Relaxed structures: WGeSi

One point defect at a time was put into WGeSi: Si vacancy; W-on-Ge antisite; H interstitial. The perfect cell has 27 atoms. Its lattice was held, and the atoms relaxed.

A neutral W-on-Ge antisite in WGeSi (I4mm), 27-atom cell, relaxed in PBEsol (GPAW):
{"group": "I4mm", "cell": {"a": 9.769, "c": 8.016}, "sites": [["Ge", "8c", 0.1674, 0.1674, 0.4985], ["Ge", "8d", 0, 0.3334, 0.0016], ["Si", "2a", 0, 0, 0.6726], ["Si", "8c", 0.1648, 0.1648, 0.1699], ["Si", "8d", 0, 0.3337, 0.6706], ["W", "2a", 0, 0, 0.3228], ["W", "2a", 0, 0, 0.9962], ["W", "8c", 0.1669, 0.1669, 0.8293], ["W", "8d", 0, 0.334, 0.3322]]}

A neutral H interstitial in WGeSi (I4mm), 27-atom cell, relaxed in PBEsol (GPAW):
{"group": "Imm2", "cell": {"a": 9.769, "b": 9.769, "c": 8.016}, "sites": [["Ge", "2b", 0, 0.5, 0.6613], ["Ge", "4c", 0.168, 0, 0.1608], ["Ge", "4d", 0, 0.1676, 0.6625], ["Ge", "8e", 0.1689, 0.3347, 0.1601], ["H", "2a", 0, 0, 0.384], ["Si", "2b", 0, 0.5, 0.3325], ["Si", "4c", 0.166, 0, 0.8343], ["Si", "4d", 0, 0.1813, 0.3269], ["Si", "8e", 0.1661, 0.3331, 0.8326], ["W", "2b", 0, 0.5, 0.9919], ["W", "4c", 0.1679, 0, 0.4928], ["W", "4d", 0, 0.1671, 0.9938], ["W", "8e", 0.1667, 0.3332, 0.4922]]}
